Relaxed structures: Si4GeC3

In Si4GeC3, one Ge atom in 4 was replaced by N or P. All runs used one cell of 32 atoms, in which the atoms and the lattice relaxed.

N substituting for Ge in Si4GeC3 (P-43m), 1 in 4, relaxed in PBE (GPAW):
{"group": "I-43m", "cell": {"a": 9.21}, "sites": [["C", "24g", 0.0006, 0.2428, 0.7572], ["Ge", "6b", 0, 0, 0.5], ["N", "2a", 0, 0, 0], ["Si", "8c", 0.1218, 0.1218, 0.1218], ["Si", "24g", 0.138, 0.3594, 0.3594]]}

P substituting for Ge in Si4GeC3 (P-43m), 1 in 4, relaxed in PBE (GPAW):
{"group": "I-43m", "cell": {"a": 9.345}, "sites": [["C", "24g", 0.0001, 0.2476, 0.2476], ["Ge", "6b", 0, 0, 0.5], ["P", "2a", 0, 0, 0], ["Si", "8c", 0.1359, 0.1359, 0.1359], ["Si", "24g", 0.1378, 0.1378, 0.6379]]}
